Relaxed structures: Cs2Rh2NiS4

Films of Cs2Rh2NiS4 with (110) faces were cut to different thicknesses. Each has the bulk's composition, and bare surfaces. Indices refer to the conventional cell of the ordered crystal (Fmmm). The in-plane lattice was held at the bulk's, and all atoms relaxed.

The (110) surface of Cs2Rh2NiS4 (Fmmm), 5.1 Å film, spin-polarized, relaxed in PBEsol:
18
Lattice="14.8109 0 0 0 5.8889 0 0 0 17.109" pbc="T T F"
Rh 0 2.12 5.854
Cs 4.11 5.185 6.89
Cs 10.701 5.185 6.89
S 1.437 2.456 7.436
S 13.374 2.456 7.436
S 5.877 2.232 7.973
S 8.934 2.232 7.973
Rh 0 0.862 8.35
Ni 0 3.846 8.367
Ni 7.405 3.597 8.742
Rh 7.405 0.693 8.759
S 1.529 5.211 9.136
S 13.282 5.211 9.136
S 5.969 4.987 9.673
S 8.842 4.987 9.673
Cs 3.295 2.259 10.219
Cs 11.516 2.259 10.219
Rh 7.405 5.323 11.255

The (110) surface of Cs2Rh2NiS4 (Fmmm), 5.1 Å film, spin-polarized, relaxed in r2SCAN (doubtful):
18
Lattice="14.9624 0 0 0 5.9224 0 0 0 17.109" pbc="T T F"
Rh 0 2.105 5.813
Cs 4.127 5.239 6.847
Cs 10.835 5.239 6.847
S 1.449 2.452 7.403
S 13.513 2.452 7.403
S 5.944 2.264 7.945
S 9.018 2.264 7.945
Rh 0 0.883 8.384
Ni 0 3.832 8.39
Rh 7.481 0.681 8.725
Ni 7.481 3.654 8.719
S 1.537 5.222 9.164
S 13.425 5.222 9.164
S 6.032 5.034 9.706
S 8.931 5.034 9.706
Cs 3.354 2.247 10.262
Cs 11.608 2.247 10.262
Rh 7.481 5.381 11.296

The (110) surface of Cs2Rh2NiS4 (Fmmm), 7.6 Å film, spin-polarized, relaxed in PBEsol:
27
Lattice="14.8109 0 0 0 5.8889 0 0 0 19.643" pbc="T T F"
S 5.865 3.156 6.68
S 8.946 3.156 6.68
Cs 2.61 4.625 7.153
Cs 12.201 4.625 7.153
Rh 0 1.532 7.394
Rh 7.405 1.697 7.526
Ni 7.405 4.412 7.558
S 5.912 0.034 8.058
S 8.899 0.034 8.058
S 1.503 1.62 8.967
S 13.308 1.62 8.967
Rh 0 0.055 9.822
Rh 7.405 0.055 9.822
Ni 0 2.999 9.822
Cs 4.934 2.999 9.822
Cs 9.877 2.999 9.822
S 1.503 4.379 10.676
S 13.308 4.379 10.676
S 5.912 0.076 11.585
S 8.899 0.076 11.585
Ni 7.405 1.586 12.085
Rh 7.405 4.301 12.117
Rh 0 4.466 12.249
Cs 2.61 1.373 12.49
Cs 12.201 1.373 12.49
S 5.865 2.842 12.963
S 8.946 2.842 12.963

The (110) surface of Cs2Rh2NiS4 (Fmmm), 7.6 Å film, spin-polarized, relaxed in r2SCAN:
27
Lattice="14.9624 0 0 0 5.9224 0 0 0 19.643" pbc="T T F"
S 5.93 3.146 6.619
S 9.032 3.146 6.619
Cs 2.724 4.673 7.055
Cs 12.238 4.673 7.055
Rh 0 1.496 7.335
Rh 7.481 1.684 7.486
Ni 7.481 4.429 7.485
S 5.977 0.02 8.046
S 8.985 0.02 8.046
S 1.491 1.638 8.931
S 13.472 1.638 8.931
Rh 0 0.055 9.822
Rh 7.481 0.055 9.822
Ni 0 3.016 9.822
Cs 4.962 3.016 9.822
Cs 10 3.016 9.822
S 1.491 4.395 10.712
S 13.472 4.395 10.712
S 5.977 0.09 11.597
S 8.985 0.09 11.597
Ni 7.481 1.604 12.158
Rh 7.481 4.349 12.157
Rh 0 4.537 12.308
Cs 2.724 1.36 12.588
Cs 12.238 1.36 12.588
S 5.93 2.886 13.024
S 9.032 2.886 13.024

The (110) surface of Cs2Rh2NiS4 (Fmmm), 10.1 Å film, spin-polarized, relaxed in PBEsol:
36
Lattice="14.8109 0 0 0 5.8889 0 0 0 22.177" pbc="T T F"
Rh 0 1.338 6.974
S 5.867 3.124 6.963
S 8.944 3.124 6.963
Cs 2.748 4.524 7.077
Cs 12.063 4.524 7.077
Rh 7.405 1.66 7.798
Ni 7.405 4.395 7.827
S 5.909 0.011 8.358
S 8.902 0.011 8.358
S 1.437 1.539 8.582
S 13.374 1.539 8.582
Ni 0 2.938 9.455
Rh 0 0.007 9.606
Rh 7.405 0.024 10.097
Cs 5.073 3.111 10.164
Cs 9.738 3.111 10.164
S 1.491 4.3 10.3
S 13.32 4.3 10.3
S 5.914 0.254 11.876
S 8.897 0.254 11.876
Cs 2.332 1.443 12.013
Cs 12.478 1.443 12.013
Rh 0 4.529 12.08
Rh 7.405 4.546 12.571
Ni 7.405 1.616 12.722
S 5.968 3.015 13.595
S 8.843 3.015 13.595
S 1.496 4.543 13.819
S 13.315 4.543 13.819
Ni 0 0.158 14.35
Rh 0 2.893 14.379
Cs 4.658 0.03 15.1
Cs 10.153 0.03 15.1
S 1.538 1.43 15.214
S 13.273 1.43 15.214
Rh 7.405 3.216 15.203
